Relaxed structures: Ga2Se3

Biaxial strain was applied to Ga2Se3 in the (001) plane. Positive strain is tensile. The atoms and the rest of the lattice relaxed, so that the only stress is the imposed one.

Ga2Se3 (I41md), relaxed in PBEsol+D3(BJ) (GPAW):
{"group": "I4_1md", "cell": {"a": 6.974, "c": 10.732}, "sites": [["Ga", "8b", 0, 0.2332, 0.7493], ["Se", "4a", 0, 0, 0.3631], ["Se", "8b", 0, 0.2388, 0.974]]}

Ga2Se3 (I41md), relaxed in SOGGA (VASP):
{"group": "I4_1md", "cell": {"a": 7.028, "c": 10.944}, "sites": [["Ga", "8b", 0, 0.2329, 0.7498], ["Se", "4a", 0, 0, 0.3701], ["Se", "8b", 0, 0.2426, 0.97]]}

Ga2Se3 (I41md), relaxed in LDA (SIESTA):
{"group": "I4_1md", "cell": {"a": 7.035, "c": 10.918}, "sites": [["Ga", "8b", 0, 0.2327, 0.7496], ["Se", "4a", 0, 0, 0.3677], ["Se", "8b", 0, 0.2415, 0.9714]]}

Ga2Se3 (I41md), -1.2% biaxial strain in the (001) plane, relaxed in r2SCAN (our DFT code):
{"group": "I4_1md", "cell": {"a": 7.036, "c": 11.165}, "sites": [["Ga", "8b", 0, 0.2331, 0.7506], ["Se", "4a", 0, 0, 0.3741], ["Se", "8b", 0, 0.2443, 0.9671]]}

Ga2Se3 (I41md), -1.2% biaxial strain in the (001) plane, relaxed in PBEsol (our DFT code):
{"group": "I4_1md", "cell": {"a": 6.979, "c": 11.097}, "sites": [["Ga", "8b", 0, 0.2333, 0.7507], ["Se", "4a", 0, 0, 0.3714], ["Se", "8b", 0, 0.2407, 0.9685]]}

Ga2Se3 (I41md), -1.2% biaxial strain in the (001) plane, relaxed in PBEsol+D3(BJ) (GPAW):
{"group": "I4_1md", "cell": {"a": 6.89, "c": 10.794}, "sites": [["Ga", "8b", 0, 0.234, 0.7501], ["Se", "4a", 0, 0, 0.3625], ["Se", "8b", 0, 0.2358, 0.9735]]}

Ga2Se3 (I41md), -1.2% biaxial strain in the (001) plane, relaxed in HSE06 (VASP):
{"group": "I4_1md", "cell": {"a": 7.053, "c": 11.239}, "sites": [["Ga", "8b", 0, 0.2332, 0.7508], ["Se", "4a", 0, 0, 0.3757], ["Se", "8b", 0, 0.2454, 0.9662]]}

Ga2Se3 (I41md), -1.2% biaxial strain in the (001) plane, relaxed in LDA (SIESTA):
{"group": "I4_1md", "cell": {"a": 6.951, "c": 10.98}, "sites": [["Ga", "8b", 0, 0.2335, 0.7504], ["Se", "4a", 0, 0, 0.3671], ["Se", "8b", 0, 0.2387, 0.9709]]}

Ga2Se3 (I41md), +1.2% biaxial strain in the (001) plane, relaxed in r2SCAN (our DFT code):
{"group": "I4_1md", "cell": {"a": 7.207, "c": 11.044}, "sites": [["Ga", "8b", 0, 0.2323, 0.7493], ["Se", "4a", 0, 0, 0.3749], ["Se", "8b", 0, 0.2504, 0.9681]]}

Ga2Se3 (I41md), +1.2% biaxial strain in the (001) plane, relaxed in PBEsol (our DFT code):
{"group": "I4_1md", "cell": {"a": 7.149, "c": 10.978}, "sites": [["Ga", "8b", 0, 0.2324, 0.7493], ["Se", "4a", 0, 0, 0.3723], ["Se", "8b", 0, 0.2471, 0.9694]]}

Ga2Se3 (I41md), +1.2% biaxial strain in the (001) plane, relaxed in PBEsol+D3(BJ) (GPAW):
{"group": "I4_1md", "cell": {"a": 7.058, "c": 10.671}, "sites": [["Ga", "8b", 0, 0.2325, 0.7486], ["Se", "4a", 0, 0, 0.3636], ["Se", "8b", 0, 0.2419, 0.9745]]}

Ga2Se3 (I41md), +1.2% biaxial strain in the (001) plane, relaxed in HSE06 (VASP):
{"group": "I4_1md", "cell": {"a": 7.224, "c": 11.104}, "sites": [["Ga", "8b", 0, 0.2325, 0.7494], ["Se", "4a", 0, 0, 0.3762], ["Se", "8b", 0, 0.2517, 0.9674]]}

Ga2Se3 (I41md), +1.2% biaxial strain in the (001) plane, relaxed in LDA (SIESTA):
{"group": "I4_1md", "cell": {"a": 7.12, "c": 10.856}, "sites": [["Ga", "8b", 0, 0.2321, 0.7489], ["Se", "4a", 0, 0, 0.3681], ["Se", "8b", 0, 0.2446, 0.9719]]}

Ga2Se3 (I41md), +2.4% biaxial strain in the (001) plane, relaxed in r2SCAN (our DFT code):
{"group": "I4_1md", "cell": {"a": 7.292, "c": 10.982}, "sites": [["Ga", "8b", 0, 0.2321, 0.7486], ["Se", "4a", 0, 0, 0.3751], ["Se", "8b", 0, 0.2535, 0.9687]]}

Ga2Se3 (I41md), +2.4% biaxial strain in the (001) plane, relaxed in PBEsol (our DFT code):
{"group": "I4_1md", "cell": {"a": 7.233, "c": 10.919}, "sites": [["Ga", "8b", 0, 0.2322, 0.7486], ["Se", "4a", 0, 0, 0.3727], ["Se", "8b", 0, 0.2504, 0.9699]]}

Ga2Se3 (I41md), +2.4% biaxial strain in the (001) plane, relaxed in PBEsol+D3(BJ) (GPAW):
{"group": "I4_1md", "cell": {"a": 7.141, "c": 10.608}, "sites": [["Ga", "8b", 0, 0.232, 0.7478], ["Se", "4a", 0, 0, 0.3641], ["Se", "8b", 0, 0.2452, 0.975]]}

Ga2Se3 (I41md), +2.4% biaxial strain in the (001) plane, relaxed in SOGGA (VASP):
{"group": "I4_1md", "cell": {"a": 7.198, "c": 10.836}, "sites": [["Ga", "8b", 0, 0.2322, 0.7484], ["Se", "4a", 0, 0, 0.3711], ["Se", "8b", 0, 0.2493, 0.9709]]}

Ga2Se3 (I41md), +2.4% biaxial strain in the (001) plane, relaxed in HSE06 (VASP):
{"group": "I4_1md", "cell": {"a": 7.31, "c": 11.036}, "sites": [["Ga", "8b", 0, 0.2323, 0.7488], ["Se", "4a", 0, 0, 0.3763], ["Se", "8b", 0, 0.255, 0.9679]]}

Ga2Se3 (I41md), +2.4% biaxial strain in the (001) plane, relaxed in LDA (SIESTA):
{"group": "I4_1md", "cell": {"a": 7.204, "c": 10.793}, "sites": [["Ga", "8b", 0, 0.2317, 0.7481], ["Se", "4a", 0, 0, 0.3685], ["Se", "8b", 0, 0.2478, 0.9725]]}

Ga2Se3 (I41md), +2.4% biaxial strain in the (001) plane, other dimensions held, relaxed in r2SCAN (our DFT code):
{"group": "I4_1md", "cell": {"a": 7.292, "c": 11.104}, "sites": [["Ga", "8b", 0, 0.2321, 0.749], ["Se", "4a", 0, 0, 0.3771], ["Se", "8b", 0, 0.2535, 0.9673]]}

Ga2Se3 (I41md), +2.4% biaxial strain in the (001) plane, other dimensions held, relaxed in PBEsol (our DFT code):
{"group": "I4_1md", "cell": {"a": 7.233, "c": 11.037}, "sites": [["Ga", "8b", 0, 0.2322, 0.749], ["Se", "4a", 0, 0, 0.3746], ["Se", "8b", 0, 0.2504, 0.9685]]}

Ga2Se3 (I41md), +2.4% biaxial strain in the (001) plane, other dimensions held, relaxed in PBEsol+D3(BJ) (GPAW):
{"group": "I4_1md", "cell": {"a": 7.141, "c": 10.733}, "sites": [["Ga", "8b", 0, 0.2321, 0.7483], ["Se", "4a", 0, 0, 0.3663], ["Se", "8b", 0, 0.2452, 0.9734]]}

Ga2Se3 (I41md), +2.4% biaxial strain in the (001) plane, other dimensions held, relaxed in HSE06 (VASP):
{"group": "I4_1md", "cell": {"a": 7.31, "c": 11.202}, "sites": [["Ga", "8b", 0, 0.2324, 0.7493], ["Se", "4a", 0, 0, 0.3789], ["Se", "8b", 0, 0.2549, 0.9661]]}

Ga2Se3 (I41md), +2.4% biaxial strain in the (001) plane, other dimensions held, relaxed in LDA (SIESTA):
{"group": "I4_1md", "cell": {"a": 7.204, "c": 10.919}, "sites": [["Ga", "8b", 0, 0.2317, 0.7486], ["Se", "4a", 0, 0, 0.3706], ["Se", "8b", 0, 0.2478, 0.9709]]}
